Computed properties of PdAuIn2 (P4/mmm)

This crystal was modelled from PdNiIn2 (P4/mmm) by replacing Ni by Au.

Our DFT code relaxed the cell in r2SCAN, with our DFT code's soft PAW datasets, plane waves to 500 eV, Gaussian smearing of 0.1 eV. A copy was also relaxed with PBEsol (our DFT code).

Computing times, on virtual CPUs of a shared AMD EPYC server
Method | k-points | One run
r2SCAN (our DFT code) | 13×13×6 | 43 s on 1 CPU
PBEsol (our DFT code) | 13×13×6 | 22 s on 1 CPU
MS2 (GPAW) | 13×13×6 | not given
MGGAC (VASP) | 13×13×6 | not given
HSE06 (our DFT code) | 11×11×5 | 50 s on 4 CPUs
HISS (our DFT code) | 11×11×5 | 56 s on 4 CPUs
One run is the wall time to compute the 4-atom cell from scratch, at fixed geometry with those k-points, plus any analysis of its bands, orbitals and charges, which differs between methods.

The plasma energy is the unscreened one, from the bands' slopes on the Fermi surface, which was sampled on a fine grid of its own, and not on the k-mesh. It is not the plasmon's energy, which is shifted by transitions between bands. Among metals that have been measured, Drude fits to optical data mostly come within 10% of such values for simple and noble metals. They are up to about 40% lower for transition metals and their compounds, and lower still for strongly correlated ones. The mean over directions is a root mean square. Spin-orbit coupling can matter with Au: in tests on metals with 5d elements, it lowered the plasma energy by 5% typically and 17% at most. The resistivity is only the part that phonons cause in a perfect, ordered crystal, by the Boltzmann equation with harmonic phonons and no thermal expansion. In tests, half of 74 compounds measured 1.1 to 2 times r2SCAN's value, or 1.2 to 2.1 times PBEsol's, in part from their defects. A quarter measured more, carbides often several times as much, and a few about a third less than was computed. Spin-orbit coupling is left out, and can matter with Au: in tests with Ta, W, Re, Ir and Pt, leaving it out put the resistivity 4 to 36% low. The mean over directions is the inverse of the mean conductivity, and is near a polycrystal's value.

The crystal is tetragonal (P4/mmm). Its primitive cell in extended XYZ format, in Å:
4
Lattice="3.3774 0 0 0 3.3774 0 0 0 6.5608" pbc="T T T"
Au 0 0 0
Pd 0 0 3.28
In 1.689 1.689 1.712
In 1.689 1.689 4.849

Property | r2SCAN | PBEsol
Formation energy (eV/atom) | −0.333 | −0.312
Volume per atom (Å³) | 18.71 | 18.32
Resistivity from phonons at 300 K (mean over directions), in μΩ cm | n/a | 19.3
Drude plasma energy (mean over directions), in eV | 7.22 | 7.07

It has no band gap in r2SCAN. It has none in HSE06 or HISS either.

At 0 K, r2SCAN finds an imaginary vibration in a supercell of 128 atoms, which may only come from too few k-points, though PBEsol finds no imaginary vibration in a supercell of 128 atoms.